Relaxed structures: V3S4

In V3S4, a fraction x of the V atoms was replaced by Fe. Every composition used one cell of 7 atoms with 3 of these sites, and the atoms and the lattice relaxed.

V3S4 (C2/m), spin-polarized, relaxed in r2SCAN (VASP):
{"group": "C2/m", "cell": {"a": 12.673, "b": 3.264, "c": 5.838, "beta": 115.29}, "sites": [["S", "4i", 0.1113, 0, 0.4524], ["S", "4i", 0.1412, 0.5, 0.9833], ["V", "2a", 0, 0, 0], ["V", "4i", 0.2424, 0.5, 0.6807]]}

V3S4 (C2/m), spin-polarized, relaxed in BLYP (SIESTA):
{"group": "C2/m", "cell": {"a": 12.991, "b": 3.358, "c": 6.013, "beta": 115.59}, "sites": [["S", "4i", 0.1127, 0, 0.4512], ["S", "4i", 0.1401, 0.5, 0.9835], ["V", "2a", 0, 0, 0], ["V", "4i", 0.2422, 0.5, 0.6811]]}

V2FeS4 (C2/m), spin-polarized, relaxed in r2SCAN (VASP):
{"group": "C2/m", "cell": {"a": 12.746, "b": 3.252, "c": 5.828, "beta": 115.6}, "sites": [["Fe", "2a", 0, 0, 0], ["S", "4i", 0.113, 0, 0.4542], ["S", "4i", 0.1407, 0.5, 0.9791], ["V", "4i", 0.2448, 0.5, 0.6908]]}

V2FeS4 (C2/m), spin-polarized, relaxed in BLYP (SIESTA) (doubtful):
{"group": "C2/m", "cell": {"a": 13.005, "b": 3.352, "c": 5.982, "beta": 116.16}, "sites": [["Fe", "2a", 0, 0, 0], ["S", "4i", 0.1144, 0, 0.4512], ["S", "4i", 0.1402, 0.5, 0.9798], ["V", "4i", 0.2434, 0.5, 0.6908]]}

VFe2S4 (Cm), relaxed in r2SCAN (VASP) (doubtful: a missing or small moment may come from starting with too little spin, or none):
{"group": "Cm", "cell": {"a": 11.742, "b": 3.24, "c": 5.645, "beta": 115.28}, "sites": [["Fe", "2a", 0.0132, 0, 0.0007], ["Fe", "2a", 0.2331, 0.5, 0.6865], ["S", "2a", 0.1073, 0, 0.447], ["S", "2a", 0.1331, 0.5, 0.9702], ["S", "2a", 0.3593, 0, 0.0072], ["S", "2a", 0.392, 0.5, 0.572], ["V", "2a", 0.262, 0, 0.3163]]}

VFe2S4 (Cm), relaxed in PBEsol (VASP):
{"group": "Cm", "cell": {"a": 11.407, "b": 3.192, "c": 5.588, "beta": 115.04}, "sites": [["Fe", "2a", 0.0098, 0, 0.0025], ["Fe", "2a", 0.2325, 0.5, 0.6824], ["S", "2a", 0.1032, 0, 0.4458], ["S", "2a", 0.1349, 0.5, 0.9726], ["S", "2a", 0.3598, 0, 0.0089], ["S", "2a", 0.3976, 0.5, 0.5715], ["V", "2a", 0.2622, 0, 0.3163]]}

VFe2S4 (Cm), relaxed in BLYP (SIESTA) (doubtful: a missing or small moment may come from starting with too little spin, or none):
{"group": "Cm", "cell": {"a": 12.111, "b": 3.348, "c": 5.817, "beta": 115.62}, "sites": [["Fe", "2a", 0.015, 0, 0.0017], ["Fe", "2a", 0.234, 0.5, 0.6857], ["S", "2a", 0.1093, 0, 0.447], ["S", "2a", 0.1322, 0.5, 0.9715], ["S", "2a", 0.3578, 0, 0.0072], ["S", "2a", 0.3901, 0.5, 0.5696], ["V", "2a", 0.2616, 0, 0.3173]]}

Fe3S4 (C2/m), spin-polarized, relaxed in r2SCAN (VASP):
{"group": "C2/m", "cell": {"a": 11.755, "b": 3.285, "c": 5.706, "beta": 116.87}, "sites": [["Fe", "2a", 0, 0, 0], ["Fe", "4i", 0.2344, 0.5, 0.6949], ["S", "4i", 0.1177, 0, 0.4466], ["S", "4i", 0.138, 0.5, 0.9815]]}

Fe3S4 (C2/m), spin-polarized, relaxed in BLYP (SIESTA):
{"group": "C2/m", "cell": {"a": 12.18, "b": 3.367, "c": 5.909, "beta": 116.85}, "sites": [["Fe", "2a", 0, 0, 0], ["Fe", "4i", 0.2351, 0.5, 0.6921], ["S", "4i", 0.116, 0, 0.4423], ["S", "4i", 0.137, 0.5, 0.9794]]}
